InBAl8As6Sb4 (Pm)

InBAl8As6Sb4 was built from GaAl4As3Sb2 (R3m; itself made from AlAs by substitution) by replacing Ga by B, then replacing 50% of the B by In in an ordered pattern.

Structure relaxed by PBEsol in the program VASP. Relaxed separately: the machine-learned potential PET-OMAD-S.

Computing times, on virtual CPUs of a shared server
Method | k-points | One run
PBEsol (VASP) | 6×3×2 | 4.3 min on 4 CPUs
r2SCAN+rVV10 (VASP) | 6×3×2 | 8.5 min on 8 CPUs
HSE06 (VASP) | 3×2×1 | 4.1 min on 6 CPUs
PET-OMAD-S | n/a | under 1 s on 1 CPU
One run is the wall time to compute the 20-atom cell from scratch, at fixed geometry with those k-points, plus any analysis of its bands, orbitals and charges, which differs between methods.

A review of the runs doubts the band gap from HSE06 (VASP), as the run may have ended in a false, metastable or unconverged electronic or spin state.

Formation energy (eV/atom): PBEsol gives −0.133, PET-OMAD-S gives −0.143
Volume per atom (Å³): PBEsol gives 24.79, PET-OMAD-S gives 24.66
Bulk modulus (GPa): PET-OMAD-S gives 59

It has no band gap in PBEsol.

At 0 K, PET-OMAD-S finds no imaginary vibration in a supercell of 40 atoms. Its PBEsol energy of mixing from BAl4As3Sb2 and InAl4As3Sb2 in the R3m structure is −16 meV/atom.

The crystal is monoclinic (Pm). Its primitive cell in POSCAR format:
InBAl8As6Sb4
1.0
4.1069 0 0
0 -7.167 0.0191
0 2.4349 -16.8474
Al In B As Sb
8 1 1 6 4
Direct
0 0.9824 0.994
0.5 0.5009 0.9863
0.5 0.8907 0.1884
0 0.3933 0.1748
0 0.8008 0.4066
0.5 0.3039 0.3951
0 0.218 0.617
0.5 0.7063 0.6249
0.5 0.1056 0.8075
0 0.6101 0.8027
0.5 0.8409 0.0437
0 0.338 0.0277
0.5 0.0555 0.6523
0 0.5637 0.6773
0 0.9026 0.8488
0.5 0.4894 0.8407
0 0.7399 0.2487
0.5 0.2487 0.2384
0 0.1605 0.4582
0.5 0.6487 0.4667

In has 4 As at 2.61 to 2.73 Å; B has 4 As at 2.11 to 2.36 Å.